Relaxed structures: Mo2GaC

In Mo2GaC, one C atom in 8 was replaced by S, Se or Br. All runs used one cell of 32 atoms, in which the atoms and the lattice relaxed.

Mo2GaC (P63/mmc), relaxed in vdW-DF2 (VASP):
{"group": "P6_3/mmc", "cell": {"a": 3.165, "c": 13.279}, "sites": [["C", "2a", 0, 0, 0], ["Ga", "2d", "1/3", "2/3", 0.75], ["Mo", "4f", "1/3", "2/3", 0.0878]]}

Mo2GaC (P63/mmc), relaxed in r2SCAN+D3(BJ)-ATM (our DFT code):
{"group": "P6_3/mmc", "cell": {"a": 3.047, "c": 13.06}, "sites": [["C", "2a", 0, 0, 0], ["Ga", "2d", "1/3", "2/3", 0.75], ["Mo", "4f", "1/3", "2/3", 0.0894]]}

S substituting for C in Mo2GaC (P63/mmc), 1 in 8, relaxed in r2SCAN (our DFT code):
{"group": "P-3m1", "cell": {"a": 6.144, "c": 13.266}, "sites": [["C", "1b", 0, 0, 0.5], ["C", "3e", 0, 0.5, 0], ["C", "3f", 0, 0.5, 0.5], ["Ga", "2d", "1/3", "2/3", 0.7379], ["Ga", "6i", 0.1703, 0.3407, 0.2535], ["Mo", "2d", "1/3", "2/3", 0.0877], ["Mo", "2d", "1/3", "2/3", 0.4141], ["Mo", "6i", 0.1662, 0.3324, 0.5876], ["Mo", "6i", 0.1877, 0.3754, 0.8982], ["S", "1a", 0, 0, 0]]}

S substituting for C in Mo2GaC (P63/mmc), 1 in 8, relaxed in PBEsol (our DFT code):
{"group": "P-3m1", "cell": {"a": 6.09, "c": 13.238}, "sites": [["C", "1b", 0, 0, 0.5], ["C", "3e", 0, 0.5, 0], ["C", "3f", 0, 0.5, 0.5], ["Ga", "2d", "1/3", "2/3", 0.7399], ["Ga", "6i", 0.1695, 0.3391, 0.2534], ["Mo", "2d", "1/3", "2/3", 0.0883], ["Mo", "2d", "1/3", "2/3", 0.4137], ["Mo", "6i", 0.1664, 0.3328, 0.5876], ["Mo", "6i", 0.1842, 0.3685, 0.9002], ["S", "1a", 0, 0, 0]]}

S substituting for C in Mo2GaC (P63/mmc), 1 in 8, relaxed in vdW-DF2 (VASP):
{"group": "P-3m1", "cell": {"a": 6.361, "c": 13.522}, "sites": [["C", "1b", 0, 0, 0.5], ["C", "3e", 0, 0.5, 0], ["C", "3f", 0, 0.5, 0.5], ["Ga", "2d", "1/3", "2/3", 0.7355], ["Ga", "6i", 0.1698, 0.3396, 0.2537], ["Mo", "2d", "1/3", "2/3", 0.0878], ["Mo", "2d", "1/3", "2/3", 0.4154], ["Mo", "6i", 0.166, 0.3319, 0.5861], ["Mo", "6i", 0.1908, 0.3815, 0.8979], ["S", "1a", 0, 0, 0]]}

S substituting for C in Mo2GaC (P63/mmc), 1 in 8, relaxed in r2SCAN+D3(BJ)-ATM (our DFT code):
{"group": "P-3m1", "cell": {"a": 6.125, "c": 13.238}, "sites": [["C", "1b", 0, 0, 0.5], ["C", "3e", 0, 0.5, 0], ["C", "3f", 0, 0.5, 0.5], ["Ga", "2d", "1/3", "2/3", 0.738], ["Ga", "6i", 0.1703, 0.3407, 0.2534], ["Mo", "2d", "1/3", "2/3", 0.0879], ["Mo", "2d", "1/3", "2/3", 0.4138], ["Mo", "6i", 0.1661, 0.3323, 0.588], ["Mo", "6i", 0.1872, 0.3743, 0.8981], ["S", "1a", 0, 0, 0]]}

S substituting for C in Mo2GaC (P63/mmc), 1 in 8, relaxed in HSE06 (our DFT code):
{"group": "P-3m1", "cell": {"a": 6.1, "c": 13.29}, "sites": [["C", "1b", 0, 0, 0.5], ["C", "3e", 0, 0.5, 0], ["C", "3f", 0, 0.5, 0.5], ["Ga", "2d", "1/3", "2/3", 0.7367], ["Ga", "6i", 0.1695, 0.339, 0.2535], ["Mo", "2d", "1/3", "2/3", 0.0862], ["Mo", "2d", "1/3", "2/3", 0.4146], ["Mo", "6i", 0.1664, 0.3328, 0.5866], ["Mo", "6i", 0.1892, 0.3783, 0.8984], ["S", "1a", 0, 0, 0]]}

Se substituting for C in Mo2GaC (P63/mmc), 1 in 8, relaxed in r2SCAN (our DFT code):
{"group": "P-3m1", "cell": {"a": 6.193, "c": 13.239}, "sites": [["C", "1b", 0, 0, 0.5], ["C", "3e", 0, 0.5, 0], ["C", "3f", 0, 0.5, 0.5], ["Ga", "2d", "1/3", "2/3", 0.7332], ["Ga", "6i", 0.1725, 0.345, 0.2541], ["Mo", "2d", "1/3", "2/3", 0.0857], ["Mo", "2d", "1/3", "2/3", 0.4156], ["Mo", "6i", 0.1654, 0.3308, 0.587], ["Mo", "6i", 0.1926, 0.3852, 0.8937], ["Se", "1a", 0, 0, 0]]}

Se substituting for C in Mo2GaC (P63/mmc), 1 in 8, relaxed in PBEsol (our DFT code):
{"group": "P-3m1", "cell": {"a": 6.138, "c": 13.214}, "sites": [["C", "1b", 0, 0, 0.5], ["C", "3e", 0, 0.5, 0], ["C", "3f", 0, 0.5, 0.5], ["Ga", "2d", "1/3", "2/3", 0.7349], ["Ga", "6i", 0.1715, 0.343, 0.2541], ["Mo", "2d", "1/3", "2/3", 0.0864], ["Mo", "2d", "1/3", "2/3", 0.4152], ["Mo", "6i", 0.1657, 0.3315, 0.5868], ["Mo", "6i", 0.1903, 0.3806, 0.8951], ["Se", "1a", 0, 0, 0]]}

Se substituting for C in Mo2GaC (P63/mmc), 1 in 8, relaxed in vdW-DF2 (VASP):
{"group": "P-3m1", "cell": {"a": 6.413, "c": 13.5}, "sites": [["C", "1b", 0, 0, 0.5], ["C", "3e", 0, 0.5, 0], ["C", "3f", 0, 0.5, 0.5], ["Ga", "2d", "1/3", "2/3", 0.731], ["Ga", "6i", 0.1718, 0.3436, 0.2544], ["Mo", "2d", "1/3", "2/3", 0.0856], ["Mo", "2d", "1/3", "2/3", 0.417], ["Mo", "6i", 0.1652, 0.3305, 0.5854], ["Mo", "6i", 0.195, 0.39, 0.8935], ["Se", "1a", 0, 0, 0]]}

Se substituting for C in Mo2GaC (P63/mmc), 1 in 8, relaxed in r2SCAN+D3(BJ)-ATM (our DFT code):
{"group": "P-3m1", "cell": {"a": 6.173, "c": 13.211}, "sites": [["C", "1b", 0, 0, 0.5], ["C", "3e", 0, 0.5, 0], ["C", "3f", 0, 0.5, 0.5], ["Ga", "2d", "1/3", "2/3", 0.7334], ["Ga", "6i", 0.1726, 0.3452, 0.2541], ["Mo", "2d", "1/3", "2/3", 0.0858], ["Mo", "2d", "1/3", "2/3", 0.4154], ["Mo", "6i", 0.1653, 0.3307, 0.5873], ["Mo", "6i", 0.1921, 0.3842, 0.8933], ["Se", "1a", 0, 0, 0]]}

Se substituting for C in Mo2GaC (P63/mmc), 1 in 8, relaxed in HSE06 (our DFT code):
{"group": "P-3m1", "cell": {"a": 6.142, "c": 13.282}, "sites": [["C", "1b", 0, 0, 0.5], ["C", "3e", 0, 0.5, 0], ["C", "3f", 0, 0.5, 0.5], ["Ga", "2d", "1/3", "2/3", 0.7327], ["Ga", "6i", 0.1714, 0.3429, 0.2542], ["Mo", "2d", "1/3", "2/3", 0.0838], ["Mo", "2d", "1/3", "2/3", 0.4158], ["Mo", "6i", 0.1655, 0.3311, 0.586], ["Mo", "6i", 0.1932, 0.3863, 0.894], ["Se", "1a", 0, 0, 0]]}

Br substituting for C in Mo2GaC (P63/mmc), 1 in 8, relaxed in r2SCAN (our DFT code):
{"group": "P-3m1", "cell": {"a": 6.211, "c": 13.242}, "sites": [["Br", "1a", 0, 0, 0], ["C", "1b", 0, 0, 0.5], ["C", "3e", 0, 0.5, 0], ["C", "3f", 0, 0.5, 0.5], ["Ga", "2d", "1/3", "2/3", 0.7297], ["Ga", "6i", 0.174, 0.3479, 0.2543], ["Mo", "2d", "1/3", "2/3", 0.0835], ["Mo", "2d", "1/3", "2/3", 0.4167], ["Mo", "6i", 0.1647, 0.3293, 0.5868], ["Mo", "6i", 0.196, 0.3919, 0.8899]]}

Br substituting for C in Mo2GaC (P63/mmc), 1 in 8, relaxed in PBEsol (our DFT code):
{"group": "P-3m1", "cell": {"a": 6.151, "c": 13.218}, "sites": [["Br", "1a", 0, 0, 0], ["C", "1b", 0, 0, 0.5], ["C", "3e", 0, 0.5, 0], ["C", "3f", 0, 0.5, 0.5], ["Ga", "2d", "1/3", "2/3", 0.7321], ["Ga", "6i", 0.1725, 0.3449, 0.2542], ["Mo", "2d", "1/3", "2/3", 0.0847], ["Mo", "2d", "1/3", "2/3", 0.4159], ["Mo", "6i", 0.1652, 0.3304, 0.5866], ["Mo", "6i", 0.1935, 0.387, 0.8921]]}

Br substituting for C in Mo2GaC (P63/mmc), 1 in 8, relaxed in vdW-DF2 (VASP):
{"group": "P-3m1", "cell": {"a": 6.432, "c": 13.526}, "sites": [["Br", "1a", 0, 0, 0], ["C", "1b", 0, 0, 0.5], ["C", "3e", 0, 0.5, 0], ["C", "3f", 0, 0.5, 0.5], ["Ga", "2d", "1/3", "2/3", 0.727], ["Ga", "6i", 0.1727, 0.3454, 0.2546], ["Mo", "2d", "1/3", "2/3", 0.0827], ["Mo", "2d", "1/3", "2/3", 0.4179], ["Mo", "6i", 0.1646, 0.3292, 0.5849], ["Mo", "6i", 0.1984, 0.3968, 0.8892]]}

Br substituting for C in Mo2GaC (P63/mmc), 1 in 8, relaxed in r2SCAN+D3(BJ)-ATM (our DFT code):
{"group": "P-3m1", "cell": {"a": 6.191, "c": 13.212}, "sites": [["Br", "1a", 0, 0, 0], ["C", "1b", 0, 0, 0.5], ["C", "3e", 0, 0.5, 0], ["C", "3f", 0, 0.5, 0.5], ["Ga", "2d", "1/3", "2/3", 0.73], ["Ga", "6i", 0.1739, 0.3479, 0.2542], ["Mo", "2d", "1/3", "2/3", 0.0839], ["Mo", "2d", "1/3", "2/3", 0.4164], ["Mo", "6i", 0.1646, 0.3292, 0.5871], ["Mo", "6i", 0.1955, 0.391, 0.8898]]}

Br substituting for C in Mo2GaC (P63/mmc), 1 in 8, relaxed in HSE06 (our DFT code):
{"group": "P-3m1", "cell": {"a": 6.16, "c": 13.276}, "sites": [["Br", "1a", 0, 0, 0], ["C", "1b", 0, 0, 0.5], ["C", "3e", 0, 0.5, 0], ["C", "3f", 0, 0.5, 0.5], ["Ga", "2d", "1/3", "2/3", 0.7296], ["Ga", "6i", 0.1732, 0.3464, 0.2543], ["Mo", "2d", "1/3", "2/3", 0.082], ["Mo", "2d", "1/3", "2/3", 0.4168], ["Mo", "6i", 0.1648, 0.3296, 0.5859], ["Mo", "6i", 0.1962, 0.3923, 0.8907]]}
